Relaxed structures: ZrTa2WC4

One point defect at a time was put into ZrTa2WC4: Zr vacancy; W vacancy. The perfect cell has 32 atoms. Its lattice was held, and the atoms relaxed.

ZrTa2WC4 (I-4m2), relaxed in optPBE-vdW (VASP):
{"group": "I-4m2", "cell": {"a": 4.522, "c": 9.01}, "sites": [["C", "4e", 0, 0, 0.2513], ["C", "4f", 0, 0.5, 0.0035], ["Ta", "2b", 0, 0, 0.5], ["Ta", "2c", 0, 0.5, 0.25], ["W", "2a", 0, 0, 0], ["Zr", "2d", 0, 0.5, 0.75]]}

A neutral Zr vacancy in ZrTa2WC4 (I-4m2), 32-atom cell, relaxed in r2SCAN (our DFT code):
{"group": "I-42m", "cell": {"a": 6.356, "c": 17.907}, "sites": [["C", "4e", 0, 0, 0.1221], ["C", "4e", 0, 0, 0.3748], ["C", "8h", 0, 0.5, 0.1228], ["C", "8i", 0.2462, 0.2462, 0.0006], ["C", "8i", 0.25, 0.25, 0.2502], ["Ta", "4c", 0, 0.5, 0], ["Ta", "4e", 0, 0, 0.2559], ["Ta", "8i", 0.2462, 0.2462, 0.8807], ["W", "8i", 0.228, 0.228, 0.1195], ["Zr", "2b", 0, 0, 0.5], ["Zr", "4d", 0, 0.5, 0.25]]}

A neutral Zr vacancy in ZrTa2WC4 (I-4m2), 32-atom cell, relaxed in PBEsol (our DFT code):
{"group": "I-42m", "cell": {"a": 6.318, "c": 17.802}, "sites": [["C", "4e", 0, 0, 0.122], ["C", "4e", 0, 0, 0.3749], ["C", "8h", 0, 0.5, 0.123], ["C", "8i", 0.2453, 0.2453, 0.0008], ["C", "8i", 0.25, 0.25, 0.25], ["Ta", "4c", 0, 0.5, 0], ["Ta", "4e", 0, 0, 0.2547], ["Ta", "8i", 0.2468, 0.2468, 0.8797], ["W", "8i", 0.231, 0.231, 0.1205], ["Zr", "2b", 0, 0, 0.5], ["Zr", "4d", 0, 0.5, 0.25]]}

A neutral Zr vacancy in ZrTa2WC4 (I-4m2), 32-atom cell, relaxed in optPBE-vdW (VASP):
{"group": "I-42m", "cell": {"a": 6.395, "c": 18.02}, "sites": [["C", "4e", 0, 0, 0.1219], ["C", "4e", 0, 0, 0.375], ["C", "8h", 0, 0.5, 0.123], ["C", "8i", 0.2457, 0.2457, 0.0007], ["C", "8i", 0.25, 0.25, 0.7501], ["Ta", "4c", 0, 0.5, 0], ["Ta", "4e", 0, 0, 0.2557], ["Ta", "8i", 0.2467, 0.2467, 0.8803], ["W", "8i", 0.2288, 0.2288, 0.1197], ["Zr", "2b", 0, 0, 0.5], ["Zr", "4d", 0, 0.5, 0.25]]}

A neutral W vacancy in ZrTa2WC4 (I-4m2), 32-atom cell, relaxed in r2SCAN (our DFT code):
{"group": "I-42m", "cell": {"a": 6.356, "c": 17.907}, "sites": [["C", "4e", 0, 0, 0.1324], ["C", "4e", 0, 0, 0.3764], ["C", "8h", 0, 0.5, 0.1245], ["C", "8i", 0.2412, 0.2412, 0.5027], ["C", "8i", 0.2498, 0.2498, 0.2484], ["Ta", "4c", 0, 0.5, 0], ["Ta", "4e", 0, 0, 0.2544], ["Ta", "8i", 0.2459, 0.2459, 0.1226], ["W", "2b", 0, 0, 0.5], ["W", "4d", 0, 0.5, 0.25], ["Zr", "8i", 0.2467, 0.2467, 0.8774]]}

A neutral W vacancy in ZrTa2WC4 (I-4m2), 32-atom cell, relaxed in PBEsol (our DFT code):
{"group": "I-42m", "cell": {"a": 6.318, "c": 17.802}, "sites": [["C", "4e", 0, 0, 0.1316], ["C", "4e", 0, 0, 0.3767], ["C", "8h", 0, 0.5, 0.125], ["C", "8i", 0.2425, 0.2425, 0.5025], ["C", "8i", 0.2498, 0.2498, 0.2486], ["Ta", "4c", 0, 0.5, 0], ["Ta", "4e", 0, 0, 0.2543], ["Ta", "8i", 0.2462, 0.2462, 0.1229], ["W", "2b", 0, 0, 0.5], ["W", "4d", 0, 0.5, 0.25], ["Zr", "8i", 0.2471, 0.2471, 0.8773]]}

A neutral W vacancy in ZrTa2WC4 (I-4m2), 32-atom cell, relaxed in optPBE-vdW (VASP):
{"group": "I-42m", "cell": {"a": 6.395, "c": 18.02}, "sites": [["C", "4e", 0, 0, 0.1317], ["C", "4e", 0, 0, 0.3766], ["C", "8h", 0, 0.5, 0.1248], ["C", "8i", 0.2423, 0.2423, 0.5025], ["C", "8i", 0.2498, 0.2498, 0.2485], ["Ta", "4c", 0, 0.5, 0], ["Ta", "4e", 0, 0, 0.2545], ["Ta", "8i", 0.2456, 0.2456, 0.1226], ["W", "2b", 0, 0, 0.5], ["W", "4d", 0, 0.5, 0.25], ["Zr", "8i", 0.247, 0.247, 0.8774]]}
